Relaxed structures: GeO2

The crystal structure of GeO2 was changed from Pa-3 to rutile or fluorite. The composition was held, and the atoms and the lattice relaxed within each structure's symmetry.

GeO2 (Pa-3), relaxed in SCAN+rVV10 (VASP):
{"group": "Pa-3", "cell": {"a": 4.691}, "sites": [["Ge", "4a", 0, 0, 0], ["O", "8c", 0.1561, 0.6561, 0.8439]]}

GeO2 (P42/mnm), relaxed in SCAN+rVV10 (VASP):
{"group": "P4_2/mnm", "cell": {"a": 4.394, "c": 2.886}, "sites": [["Ge", "2a", 0, 0, 0], ["O", "4f", 0.1944, 0.8056, 0.5]]}

GeO2 (Fm-3m), unstable to distortion according to a learned potential, relaxed in LAK (VASP):
{"group": "Fm-3m", "cell": {"a": 4.776}, "sites": [["Ge", "4a", 0, 0, 0], ["O", "8c", 0.25, 0.25, 0.25]]}

GeO2 (Fm-3m), unstable to distortion according to a learned potential, relaxed in SCAN+rVV10 (VASP):
{"group": "Fm-3m", "cell": {"a": 4.737}, "sites": [["Ge", "4a", 0, 0, 0], ["O", "8c", 0.25, 0.25, 0.25]]}
